Relaxed structures: Co3Se4

In Co3Se4, one Se atom in 16 was replaced by P or Sb. All runs used one cell of 28 atoms, in which the atoms and the lattice relaxed.

Co3Se4 (I41/amd), relaxed in r2SCAN (our DFT code):
{"group": "I4_1/amd", "origin": 2, "cell": {"a": 6.921, "c": 9.794}, "sites": [["Co", "4b", 0, 0.25, 0.375], ["Co", "8c", 0, 0, 0], ["Se", "16h", 0, 0.015, 0.7577]]}

Co3Se4 (I41/amd), relaxed in PBEsol (our DFT code):
{"group": "I4_1/amd", "origin": 2, "cell": {"a": 6.843, "c": 9.68}, "sites": [["Co", "4b", 0, 0.25, 0.375], ["Co", "8c", 0, 0, 0], ["Se", "16h", 0, 0.0144, 0.7574]]}

Co3Se4 (I41/amd), relaxed in LDA (CP2K):
{"group": "I4_1/amd", "origin": 2, "cell": {"a": 6.818, "c": 9.643}, "sites": [["Co", "4b", 0, 0.25, 0.375], ["Co", "8c", 0, 0, 0], ["Se", "16h", 0, 0.0144, 0.7573]]}

P substituting for Se in Co3Se4 (I41/amd), 1 in 16, relaxed in r2SCAN (our DFT code):
28
Lattice="-4.8737 0 4.8737 -4.8765 -0.0055 -4.8765 -0.0056 -9.7637 -0.0056" pbc="T T T"
Se -6.019 -8.62 -3.729
Co -3.662 -8.538 -3.662
Se -3.719 -1.124 -3.719
Se -3.577 -6.178 -3.577
Co -7.308 -7.334 -2.434
Co -2.405 -2.396 -2.405
Se -3.563 -8.489 -1.285
Se -1.283 -6.202 -1.283
Se -6.19 -1.291 -1.317
Co -1.204 -8.685 -1.204
Co -3.651 -6.106 -1.211
Co -6.1 -3.65 -1.226
P -1.167 -1.177 -1.167
Se -8.602 -8.62 -1.145
Se -6.019 -6.017 -1.145
Se -3.714 -3.72 -1.135
Co -0.004 -4.901 -0.004
Co -4.906 -0.012 -0.033
Co -1.212 -1.201 1.09
Co -6.085 -6.106 1.223
Se -3.72 -6.028 1.154
Se -6.009 -3.72 1.16
Co -3.656 -3.67 1.217
Se -6.159 -8.489 1.311
Se -1.287 -3.56 1.265
Se -3.593 -1.286 1.28
Se -3.608 -3.56 3.587
Co -3.784 -1.201 3.662

P substituting for Se in Co3Se4 (I41/amd), 1 in 16, relaxed in PBEsol (our DFT code):
28
Lattice="-4.8203 0 4.8203 -4.8291 -0.0233 -4.8291 -0.0234 -9.6331 -0.0234" pbc="T T T"
Se -5.955 -8.487 -3.669
Se -3.676 -1.124 -3.676
Co -3.632 -8.432 -3.632
Se -3.552 -6.095 -3.552
Co -7.238 -7.23 -2.418
Co -2.415 -2.414 -2.415
Se -3.509 -8.409 -1.276
Se -1.273 -6.162 -1.273
Se -6.16 -1.27 -1.34
Co -1.15 -8.643 -1.15
Co -3.627 -6.04 -1.204
Co -6.051 -3.614 -1.231
P -1.197 -1.231 -1.197
Se -8.49 -8.487 -1.134
Se -5.964 -5.946 -1.144
Se -3.699 -3.684 -1.143
Co -0.018 -4.833 -0.018
Co -4.867 -0.019 -0.047
Co -1.178 -1.134 1.025
Se -3.691 -5.958 1.13
Se -5.963 -3.684 1.121
Co -6.024 -6.04 1.193
Co -3.64 -3.629 1.18
Se -1.284 -3.492 1.227
Se -6.097 -8.409 1.311
Se -3.559 -1.255 1.261
Se -3.593 -3.492 3.536
Co -3.795 -1.134 3.643

Sb substituting for Se in Co3Se4 (I41/amd), 1 in 16, relaxed in r2SCAN (our DFT code):
28
Lattice="-4.91 0 4.91 -4.9118 -0.0011 -4.9118 -0.0011 -9.8465 -0.0011" pbc="T T T"
Co -4.89 -4.9 -4.89
Se -3.797 -1.124 -3.797
Co -3.696 -8.604 -3.696
Se -3.6 -6.234 -3.6
Co -6.165 -1.227 -3.596
Co -2.602 -2.592 -2.602
Co -7.354 -7.379 -2.444
Se -3.595 -8.535 -1.306
Se -1.286 -6.163 -1.286
Co -8.506 -1.227 -1.255
Co -1.226 -8.528 -1.226
Co -3.664 -6.161 -1.216
Co -6.14 -3.679 -1.23
Se -6.144 -1.306 -1.234
Sb -1.22 -1.21 -1.22
Se -6.056 -6.081 -1.146
Se -3.772 -3.795 -1.14
Co -4.891 -9.823 0.019
Se -1.161 -8.696 1.149
Se -6.05 -3.795 1.138
Co -6.126 -6.161 1.246
Se -3.748 -6.092 1.162
Co -3.683 -3.714 1.227
Se -6.216 -8.535 1.315
Se -1.312 -3.601 1.303
Se -3.612 -1.326 1.298
Se -3.607 -3.601 3.598
Se -3.761 -8.696 3.749

Sb substituting for Se in Co3Se4 (I41/amd), 1 in 16, relaxed in PBEsol (our DFT code):
28
Lattice="-4.8496 0 4.8496 -4.8664 -0.0115 -4.8664 -0.0115 -9.7277 -0.0115" pbc="T T T"
Co -4.839 -4.838 -4.839
Se -3.775 -1.136 -3.775
Co -3.677 -8.512 -3.677
Se -3.579 -6.17 -3.579
Co -6.132 -1.235 -3.516
Co -2.573 -2.553 -2.573
Co -7.277 -7.293 -2.427
Se -3.576 -8.449 -1.317
Se -1.264 -6.064 -1.264
Co -8.366 -1.235 -1.283
Co -1.236 -8.385 -1.236
Co -3.605 -6.105 -1.219
Se -3.743 -3.755 -1.157
Co -6.092 -3.615 -1.243
Se -6.056 -1.282 -1.207
Sb -1.191 -1.186 -1.191
Se -5.99 -6.008 -1.14
Co -4.835 -9.697 0.014
Se -1.169 -8.593 1.123
Se -3.712 -6.041 1.138
Se -6.007 -3.755 1.106
Co -6.069 -6.105 1.244
Co -3.661 -3.688 1.189
Se -6.166 -8.449 1.274
Se -1.315 -3.571 1.277
Se -3.587 -1.328 1.263
Se -3.573 -3.571 3.534
Se -3.727 -8.593 3.681
